Relaxed structures: CaIn3

In CaIn3, every In atom was replaced by Zn, Ga or Cd. Each began in the structure of CaIn3, and the atoms and the lattice relaxed within its symmetry.

CaIn3 (Pm-3m), relaxed in MS1 (VASP):
{"group": "Pm-3m", "cell": {"a": 4.699}, "sites": [["Ca", "1a", 0, 0, 0], ["In", "3c", 0, 0.5, 0.5]]}

CaIn3 (Pm-3m), relaxed in HSEsol (our DFT code):
{"group": "Pm-3m", "cell": {"a": 4.634}, "sites": [["Ca", "1a", 0, 0, 0], ["In", "3c", 0, 0.5, 0.5]]}

CaIn3 (Pm-3m), relaxed in HSE06 (our DFT code):
{"group": "Pm-3m", "cell": {"a": 4.712}, "sites": [["Ca", "1a", 0, 0, 0], ["In", "3c", 0, 0.5, 0.5]]}

CaZn3 (Pm-3m), unstable to distortion according to a learned potential, relaxed in PBEsol (our DFT code):
{"group": "Pm-3m", "cell": {"a": 4.233}, "sites": [["Ca", "1a", 0, 0, 0], ["Zn", "3c", 0, 0.5, 0.5]]}

CaZn3 (Pm-3m), unstable to distortion according to a learned potential, relaxed in PBEsol+D3(BJ) (GPAW):
{"group": "Pm-3m", "cell": {"a": 4.154}, "sites": [["Ca", "1a", 0, 0, 0], ["Zn", "3c", 0, 0.5, 0.5]]}

CaZn3 (Pm-3m), unstable to distortion according to a learned potential, relaxed in r2SCAN (our DFT code):
{"group": "Pm-3m", "cell": {"a": 4.274}, "sites": [["Ca", "1a", 0, 0, 0], ["Zn", "3c", 0, 0.5, 0.5]]}

CaZn3 (Pm-3m), unstable to distortion according to a learned potential, relaxed in MS1 (VASP):
{"group": "Pm-3m", "cell": {"a": 4.333}, "sites": [["Ca", "1a", 0, 0, 0], ["Zn", "3c", 0, 0.5, 0.5]]}

CaZn3 (Pm-3m), unstable to distortion according to a learned potential, relaxed in HSEsol (our DFT code):
{"group": "Pm-3m", "cell": {"a": 4.285}, "sites": [["Ca", "1a", 0, 0, 0], ["Zn", "3c", 0, 0.5, 0.5]]}

CaZn3 (Pm-3m), unstable to distortion according to a learned potential, relaxed in HSE06 (our DFT code):
{"group": "Pm-3m", "cell": {"a": 4.358}, "sites": [["Ca", "1a", 0, 0, 0], ["Zn", "3c", 0, 0.5, 0.5]]}

CaZn3 (Pm-3m), unstable to distortion according to a learned potential, relaxed in LDA (SIESTA):
{"group": "Pm-3m", "cell": {"a": 4.075}, "sites": [["Ca", "1a", 0, 0, 0], ["Zn", "3c", 0, 0.5, 0.5]]}

CaGa3 (Pm-3m), unstable to distortion according to a learned potential, relaxed in PBEsol+D3(BJ) (GPAW):
{"group": "Pm-3m", "cell": {"a": 4.187}, "sites": [["Ca", "1a", 0, 0, 0], ["Ga", "3c", 0, 0.5, 0.5]]}

CaGa3 (Pm-3m), unstable to distortion according to a learned potential, relaxed in MS1 (VASP):
{"group": "Pm-3m", "cell": {"a": 4.319}, "sites": [["Ca", "1a", 0, 0, 0], ["Ga", "3c", 0, 0.5, 0.5]]}

CaGa3 (Pm-3m), unstable to distortion according to a learned potential, relaxed in HSEsol (our DFT code):
{"group": "Pm-3m", "cell": {"a": 4.254}, "sites": [["Ca", "1a", 0, 0, 0], ["Ga", "3c", 0, 0.5, 0.5]]}

CaGa3 (Pm-3m), unstable to distortion according to a learned potential, relaxed in HSE06 (our DFT code):
{"group": "Pm-3m", "cell": {"a": 4.328}, "sites": [["Ca", "1a", 0, 0, 0], ["Ga", "3c", 0, 0.5, 0.5]]}

CaCd3 (Pm-3m), relaxed in MS1 (VASP):
{"group": "Pm-3m", "cell": {"a": 4.623}, "sites": [["Ca", "1a", 0, 0, 0], ["Cd", "3c", 0, 0.5, 0.5]]}

CaCd3 (Pm-3m), relaxed in HSEsol (our DFT code):
{"group": "Pm-3m", "cell": {"a": 4.587}, "sites": [["Ca", "1a", 0, 0, 0], ["Cd", "3c", 0, 0.5, 0.5]]}

CaCd3 (Pm-3m), relaxed in HSE06 (our DFT code):
{"group": "Pm-3m", "cell": {"a": 4.669}, "sites": [["Ca", "1a", 0, 0, 0], ["Cd", "3c", 0, 0.5, 0.5]]}

CaCd3 (Pm-3m), relaxed in LDA (SIESTA):
{"group": "Pm-3m", "cell": {"a": 4.438}, "sites": [["Ca", "1a", 0, 0, 0], ["Cd", "3c", 0, 0.5, 0.5]]}

CaCd3 (Pm-3m), held on the lattice of CaIn3, relaxed in MS1 (VASP):
{"group": "Pm-3m", "cell": {"a": 4.699}, "sites": [["Ca", "1a", 0, 0, 0], ["Cd", "3c", 0, 0.5, 0.5]]}

CaCd3 (Pm-3m), held on the lattice of CaIn3, relaxed in HSEsol (our DFT code):
{"group": "Pm-3m", "cell": {"a": 4.634}, "sites": [["Ca", "1a", 0, 0, 0], ["Cd", "3c", 0, 0.5, 0.5]]}

CaCd3 (Pm-3m), held on the lattice of CaIn3, relaxed in HSE06 (our DFT code):
{"group": "Pm-3m", "cell": {"a": 4.711}, "sites": [["Ca", "1a", 0, 0, 0], ["Cd", "3c", 0, 0.5, 0.5]]}
